Relaxed structures: Hg5S2Te3

Shear strain was applied to Hg5S2Te3 between [001] and [110]. The strain is the decrease of the right angle between them, in hundredths of a radian. Indices refer to the conventional cell of the ordered crystal (I-4m2). On the cubic axes of the simpler crystal in which S and Te aren't told apart, [001] is of the type <100> and [110] is of the type <100>. Only the atoms relaxed in the strained cells.

Hg5S2Te3 (I-4m2), relaxed in r2SCAN (VASP):
{"group": "I-4m2", "cell": {"a": 4.5, "c": 31.254}, "sites": [["Hg", "2a", 0, 0, 0], ["Hg", "4e", 0, 0, 0.1959], ["Hg", "4e", 0, 0, 0.391], ["S", "4f", 0, 0.5, 0.1524], ["Te", "2d", 0, 0.5, 0.75], ["Te", "4f", 0, 0.5, 0.5546]]}

Hg5S2Te3 (I-4m2), relaxed in PBEsol (VASP):
{"group": "I-4m2", "cell": {"a": 4.458, "c": 31.003}, "sites": [["Hg", "2b", 0, 0, 0.5], ["Hg", "4e", 0, 0, 0.109], ["Hg", "4e", 0, 0, 0.3042], ["S", "4f", 0, 0.5, 0.6524], ["Te", "2c", 0, 0.5, 0.25], ["Te", "4f", 0, 0.5, 0.0545]]}

Hg5S2Te3 (I-4m2), relaxed in SG4 (VASP):
{"group": "I-4m2", "cell": {"a": 4.455, "c": 30.99}, "sites": [["Hg", "2b", 0, 0, 0.5], ["Hg", "4e", 0, 0, 0.1091], ["Hg", "4e", 0, 0, 0.3043], ["S", "4f", 0, 0.5, 0.6524], ["Te", "2c", 0, 0.5, 0.25], ["Te", "4f", 0, 0.5, 0.0546]]}

Hg5S2Te3 (I-4m2), +1.12% shear strain between [001] and [110], relaxed in r2SCAN (VASP):
{"group": "C2", "cell": {"a": 6.363, "b": 6.363, "c": 15.913, "beta": 100.89}, "sites": [["Hg", "2a", 0, 0.5052, 0], ["Hg", "4c", 0.1123, 0.995, 0.218], ["Hg", "4c", 0.1857, 0.4977, 0.3919], ["S", "4c", 0.0989, 0.247, 0.6952], ["Te", "2b", 0, 0.7581, 0.5], ["Te", "4c", 0.1982, 0.7536, 0.8907]]}

Hg5S2Te3 (I-4m2), +1.12% shear strain between [001] and [110], relaxed in PBEsol (VASP):
{"group": "C2", "cell": {"a": 6.304, "b": 6.304, "c": 15.784, "beta": 100.88}, "sites": [["Hg", "2a", 0, 0.5012, 0], ["Hg", "4c", 0.1116, 0.9973, 0.218], ["Hg", "4c", 0.1906, 0.4982, 0.3916], ["S", "4c", 0.0981, 0.2487, 0.6953], ["Te", "2b", 0, 0.7549, 0.5], ["Te", "4c", 0.1961, 0.7528, 0.8909]]}

Hg5S2Te3 (I-4m2), +1.12% shear strain between [001] and [110], relaxed in SG4 (VASP):
{"group": "C2", "cell": {"a": 6.301, "b": 6.301, "c": 15.777, "beta": 100.88}, "sites": [["Hg", "2a", 0, 0.5033, 0], ["Hg", "4c", 0.1117, 0.9963, 0.2182], ["Hg", "4c", 0.1882, 0.4979, 0.3915], ["S", "4c", 0.0987, 0.2477, 0.6952], ["Te", "2b", 0, 0.7564, 0.5], ["Te", "4c", 0.1973, 0.7532, 0.8908]]}

Hg5S2Te3 (I-4m2), +2.25% shear strain between [001] and [110], relaxed in r2SCAN (VASP):
{"group": "C2", "cell": {"a": 6.364, "b": 6.363, "c": 15.879, "beta": 100.27}, "sites": [["Hg", "2a", 0, 0.5134, 0], ["Hg", "4c", 0.1154, 0.9892, 0.2178], ["Hg", "4c", 0.1759, 0.4951, 0.3921], ["S", "4c", 0.1002, 0.2436, 0.6951], ["Te", "2b", 0, 0.7652, 0.5], ["Te", "4c", 0.2022, 0.7579, 0.8906]]}

Hg5S2Te3 (I-4m2), +2.25% shear strain between [001] and [110], relaxed in PBEsol (VASP):
{"group": "C2", "cell": {"a": 6.305, "b": 6.304, "c": 15.75, "beta": 100.25}, "sites": [["Hg", "2a", 0, 0.503, 0], ["Hg", "4c", 0.1136, 0.9944, 0.218], ["Hg", "4c", 0.1848, 0.4965, 0.3917], ["S", "4c", 0.099, 0.2472, 0.6952], ["Te", "2b", 0, 0.7602, 0.5], ["Te", "4c", 0.1973, 0.7554, 0.8908]]}

Hg5S2Te3 (I-4m2), +2.25% shear strain between [001] and [110], relaxed in SG4 (VASP):
{"group": "C2", "cell": {"a": 6.301, "b": 6.301, "c": 15.743, "beta": 100.25}, "sites": [["Hg", "2a", 0, 0.5083, 0], ["Hg", "4c", 0.1144, 0.9918, 0.2182], ["Hg", "4c", 0.182, 0.4959, 0.3916], ["S", "4c", 0.0992, 0.2455, 0.6952], ["Te", "2b", 0, 0.7618, 0.5], ["Te", "4c", 0.1999, 0.7568, 0.8907]]}

Hg5S2Te3 (I-4m2), +3.38% shear strain between [001] and [110], relaxed in r2SCAN (VASP):
{"group": "C2", "cell": {"a": 6.364, "b": 6.363, "c": 15.844, "beta": 99.64}, "sites": [["Hg", "2a", 0, 0.518, 0], ["Hg", "4c", 0.1182, 0.9845, 0.2177], ["Hg", "4c", 0.168, 0.4934, 0.3925], ["S", "4c", 0.1009, 0.2413, 0.695], ["Te", "2b", 0, 0.7716, 0.5], ["Te", "4c", 0.2045, 0.761, 0.8903]]}

Hg5S2Te3 (I-4m2), +3.38% shear strain between [001] and [110], relaxed in PBEsol (VASP):
{"group": "C2", "cell": {"a": 6.305, "b": 6.304, "c": 15.716, "beta": 99.63}, "sites": [["Hg", "2a", 0, 0.5046, 0], ["Hg", "4c", 0.1159, 0.9915, 0.218], ["Hg", "4c", 0.1802, 0.4948, 0.3919], ["S", "4c", 0.0994, 0.246, 0.6952], ["Te", "2b", 0, 0.7647, 0.5], ["Te", "4c", 0.1982, 0.7581, 0.8907]]}

Hg5S2Te3 (I-4m2), +3.38% shear strain between [001] and [110], relaxed in SG4 (VASP):
{"group": "C2", "cell": {"a": 6.302, "b": 6.301, "c": 15.709, "beta": 99.63}, "sites": [["Hg", "2a", 0, 0.5113, 0], ["Hg", "4c", 0.1168, 0.9883, 0.2181], ["Hg", "4c", 0.1755, 0.494, 0.3919], ["S", "4c", 0.1001, 0.2435, 0.6951], ["Te", "2b", 0, 0.7675, 0.5], ["Te", "4c", 0.2015, 0.7598, 0.8905]]}
